Relaxed structures: Zr2TiGeO8

Films of Zr2TiGeO8 were cut with (010) or (100) faces. Each has the bulk's composition, and bare surfaces. Indices refer to the conventional cell of the ordered crystal (Imm2). The in-plane lattice was held at the bulk's, and all atoms relaxed.

Zr2TiGeO8 (Imm2), relaxed in HSE06:
{"group": "Imm2", "cell": {"a": 6.607, "b": 6.624, "c": 6.178}, "sites": [["Ge", "2a", 0, 0, 0.7521], ["O", "4c", 0.1894, 0, 0.9767], ["O", "4c", 0.1922, 0, 0.5218], ["O", "4d", 0, 0.3012, 0.7635], ["O", "4d", 0, 0.3084, 0.233], ["Ti", "2b", 0, 0.5, 0.0054], ["Zr", "2a", 0, 0, 0.2505], ["Zr", "2b", 0, 0.5, 0.5018]]}

Zr2TiGeO8 (Imm2), relaxed in PBEsol:
{"group": "Imm2", "cell": {"a": 6.612, "b": 6.631, "c": 6.184}, "sites": [["Ge", "2a", 0, 0, 0.752], ["O", "4c", 0.1902, 0, 0.9775], ["O", "4c", 0.1933, 0, 0.5211], ["O", "4d", 0, 0.3008, 0.7633], ["O", "4d", 0, 0.308, 0.2332], ["Ti", "2b", 0, 0.5, 0.0048], ["Zr", "2a", 0, 0, 0.2513], ["Zr", "2b", 0, 0.5, 0.5017]]}

The (010) surface of Zr2TiGeO8 (Imm2), 9.9 Å film, relaxed in HSE06:
36
Lattice="6.6065 0 0 0 6.1781 0 0 0 22.2734" pbc="T T F"
O 0 1.479 6.509
O 0 4.78 6.66
Ti 0 0.16 7.613
O 2.117 2.946 7.628
O 4.49 2.946 7.628
O 2.093 0.17 7.725
O 4.513 0.17 7.725
Zr 0 3.125 7.749
Zr 3.303 4.658 7.88
Ge 3.303 1.561 7.999
O 0 1.467 9.09
O 0 4.533 9.294
O 3.303 1.615 9.822
O 3.303 4.534 9.813
Zr 0 1.517 11.137
O 1.379 3.125 11.137
Ti 3.303 3.084 11.137
O 5.228 3.125 11.137
Ge 0 4.598 11.137
O 1.287 6.021 11.137
O 5.319 6.021 11.137
Zr 3.303 6.162 11.137
O 3.303 1.615 12.451
O 3.303 4.534 12.46
O 0 4.533 12.979
O 0 1.467 13.183
Ge 3.303 1.561 14.275
Zr 3.303 4.658 14.394
O 2.093 0.17 14.548
O 4.513 0.17 14.548
Zr 0 3.125 14.524
O 2.117 2.946 14.645
O 4.49 2.946 14.645
Ti 0 0.16 14.661
O 0 4.78 15.613
O 0 1.479 15.765

The (010) surface of Zr2TiGeO8 (Imm2), 9.9 Å film, relaxed in PBEsol:
36
Lattice="6.6122 0 0 0 6.1842 0 0 0 22.2734" pbc="T T F"
O 0 1.48 6.504
O 0 4.78 6.642
Ti 0 0.148 7.62
O 2.113 2.95 7.614
O 4.499 2.95 7.614
O 2.087 0.159 7.718
O 4.526 0.159 7.718
Zr 0 3.122 7.739
Zr 3.306 4.659 7.882
Ge 3.306 1.558 7.985
O 0 1.471 9.091
O 0 4.552 9.278
O 3.306 1.62 9.82
O 3.306 4.54 9.815
Zr 0 1.528 11.137
O 1.377 3.137 11.137
Ti 3.306 3.087 11.137
O 5.235 3.137 11.137
Ge 0 4.608 11.137
O 1.291 6.035 11.137
O 5.321 6.035 11.137
Zr 3.306 6.177 11.137
O 3.306 1.62 12.453
O 3.306 4.54 12.458
O 0 4.552 12.996
O 0 1.471 13.182
Ge 3.306 1.558 14.289
Zr 3.306 4.659 14.391
Zr 0 3.122 14.535
O 2.087 0.159 14.555
O 4.526 0.159 14.555
Ti 0 0.148 14.654
O 2.113 2.95 14.66
O 4.499 2.95 14.66
O 0 4.78 15.631
O 0 1.48 15.769

The (010) surface of Zr2TiGeO8 (Imm2), 9.9 Å film, relaxed in r2SCAN:
36
Lattice="6.6183 0 0 0 6.201 0 0 0 22.2734" pbc="T T F"
O 0 1.483 6.494
O 0 4.795 6.641
Ti 0 0.155 7.61
O 2.118 2.95 7.623
O 4.5 2.95 7.623
O 2.093 0.171 7.723
O 4.525 0.171 7.723
Zr 0 3.134 7.738
Zr 3.309 4.674 7.87
Ge 3.309 1.564 7.991
O 0 1.474 9.089
O 0 4.56 9.286
O 3.309 1.623 9.816
O 3.309 4.552 9.808
Zr 0 1.525 11.137
O 1.376 3.148 11.137
Ti 3.309 3.097 11.137
O 5.242 3.148 11.137
Ge 0 4.618 11.137
O 1.289 6.04 11.137
O 5.329 6.04 11.137
Zr 3.309 6.188 11.137
O 3.309 1.623 12.457
O 3.309 4.552 12.466
O 0 4.56 12.987
O 0 1.474 13.185
Ge 3.309 1.564 14.282
Zr 3.309 4.674 14.404
Zr 0 3.134 14.536
O 2.093 0.171 14.551
O 4.525 0.171 14.551
Ti 0 0.155 14.664
O 2.118 2.95 14.651
O 4.5 2.95 14.651
O 0 4.795 15.632
O 0 1.483 15.779

The (100) surface of Zr2TiGeO8 (Imm2), 9.9 Å film, relaxed in HSE06:
36
Lattice="6.1781 0 0 0 6.6238 0 0 0 22.1692" pbc="T T F"
O 2.909 3.312 6.521
O 0.15 3.312 6.619
Zr 4.571 3.312 7.521
O 4.52 1.204 7.584
O 4.52 5.419 7.584
Ge 1.562 3.312 7.736
Zr 0 0 7.841
O 1.641 1.246 7.753
O 1.641 5.378 7.753
Ti 3.09 0 7.986
O 2.952 3.312 9.043
O 0.125 3.312 9.136
O 3.245 0 9.822
O 6.052 0 9.803
Zr 1.54 0 11.085
Ge 4.675 0 11.085
O 4.702 1.91 11.085
O 1.484 2.007 11.085
Ti 0.071 3.312 11.085
Zr 3.149 3.312 11.085
O 1.484 4.617 11.085
O 4.702 4.714 11.085
O 3.245 0 12.347
O 6.052 0 12.366
O 0.125 3.312 13.033
O 2.952 3.312 13.127
Ti 3.09 0 14.184
Zr 0 0 14.328
O 1.641 1.246 14.416
Ge 1.562 3.312 14.434
O 1.641 5.378 14.416
O 4.52 1.204 14.586
Zr 4.571 3.312 14.648
O 4.52 5.419 14.586
O 0.15 3.312 15.551
O 2.909 3.312 15.648

The (100) surface of Zr2TiGeO8 (Imm2), 9.9 Å film, relaxed in PBEsol:
36
Lattice="6.1842 0 0 0 6.6312 0 0 0 22.1692" pbc="T T F"
O 2.923 3.316 6.503
O 0.146 3.316 6.596
Zr 4.584 3.316 7.52
O 4.524 1.209 7.58
O 4.524 5.422 7.58
O 1.64 1.253 7.739
Ge 1.566 3.316 7.724
O 1.64 5.379 7.739
Zr 6.181 0 7.84
Ti 3.093 0 7.98
O 2.959 3.316 9.044
O 0.117 3.316 9.133
O 3.246 0 9.819
O 6.063 0 9.799
Zr 1.548 0 11.085
Ge 4.679 0 11.085
O 4.706 1.916 11.085
O 1.482 2.008 11.085
Ti 0.06 3.316 11.085
Zr 3.148 3.316 11.085
O 1.482 4.623 11.085
O 4.706 4.715 11.085
O 3.246 0 12.35
O 6.063 0 12.37
O 0.117 3.316 13.036
O 2.959 3.316 13.125
Ti 3.093 0 14.189
Zr 6.181 0 14.33
O 1.64 1.253 14.431
Ge 1.566 3.316 14.445
O 1.64 5.379 14.431
O 4.524 1.209 14.589
Zr 4.584 3.316 14.649
O 4.524 5.422 14.589
O 0.146 3.316 15.574
O 2.923 3.316 15.666

The (100) surface of Zr2TiGeO8 (Imm2), 9.9 Å film, relaxed in r2SCAN:
36
Lattice="6.201 0 0 0 6.6398 0 0 0 22.1692" pbc="T T F"
O 2.918 3.32 6.507
O 0.155 3.32 6.603
Zr 4.591 3.32 7.51
O 4.536 1.211 7.577
O 4.536 5.429 7.577
O 1.645 1.258 7.749
Ge 1.569 3.32 7.727
O 1.645 5.382 7.749
Zr 6.2 0 7.834
Ti 3.102 0 7.981
O 2.961 3.32 9.038
O 0.127 3.32 9.129
O 3.262 0 9.822
O 6.07 0 9.801
Zr 1.548 0 11.085
Ge 4.693 0 11.085
O 4.719 1.911 11.085
O 1.489 2.01 11.085
Ti 0.065 3.32 11.085
Zr 3.161 3.32 11.085
O 1.489 4.63 11.085
O 4.719 4.729 11.085
O 3.262 0 12.347
O 6.07 0 12.368
O 0.127 3.32 13.04
O 2.961 3.32 13.131
Ti 3.102 0 14.189
Zr 6.2 0 14.335
O 1.645 1.258 14.42
Ge 1.569 3.32 14.443
O 1.645 5.382 14.42
O 4.536 1.211 14.592
O 4.536 5.429 14.592
Zr 4.591 3.32 14.659
O 0.155 3.32 15.566
O 2.918 3.32 15.663
